Crystal record: Mg3PN3 (P63/mmc)

Mg3PN3 was derived from Mg3BN3 (P63/mmc) by replacing B by P.

Method
VASP relaxed the cell in PBEsol, with PBE PAW potentials (N, Mg, P), a 520 eV cutoff, Gaussian smearing of 0.02 eV. A copy was also relaxed with the hybrid HSE06 (VASP), the machine-learned potential PET-OMat-S and r2SCAN (VASP).

Computing times, on virtual CPUs of a shared AMD EPYC server
Method | k-points | One run
PBEsol (VASP) | 8×8×2 | 1.7 min on 1 CPU
r2SCAN (VASP) | 8×8×2 | 3.5 min on 1 CPU
OFR2 (VASP) | 8×8×2 | 4.8 min on 2 CPUs
HSE06 (VASP) | 4×4×1 | 2.3 min on 8 CPUs
PET-OMat-S | n/a | under 1 s on 1 CPU
One run is the wall time to compute the 14-atom cell from scratch, at fixed geometry with those k-points, plus any analysis of its bands, orbitals and charges, which differs between methods. Semilocal runs correct the energies, forces and stresses of HSE06 (VASP) for a coarse k-mesh, and a single run's time leaves them out.

A machine-learned potential finds that this structure, once disturbed, distorts and gains at least 183 meV per atom. The formation energy's elemental references include orthorhombic P.

Structure
The crystal is hexagonal, P63/mmc (No. 194), with a = 3.525 Å, c = 16.939 Å. Its sites are P 2a (0, 0, 0); N 2c (1/3, 2/3, 1/4), 4e (0, 0, 0.0968); Mg 2b (0, 0, 1/4), 4f (1/3, 2/3, 0.1286).

Properties
Property | PBEsol | HSE06 | PET-OMat-S | r2SCAN
Formation energy (eV/atom) | −0.497 | −0.398 | −0.451 | −0.572
Volume per atom (Å³) | 13.02 | 12.91 | 13.48 | 12.94
Bulk modulus (GPa) | 101 | n/a | 89 | 106
Shear modulus (GPa) | 46 | n/a | 56 | 52
Debye temperature from elasticity (K) | 588 | n/a | 648 | 625
Highest TO phonon at Γ (cm⁻¹) | 988 | n/a | 971 | 1016

It has no band gap in PBEsol. It has none in HSE06 either.

Stability
At 0 K, PBEsol finds it unstable, with imaginary vibration at the zone centre (down to 426i cm⁻¹).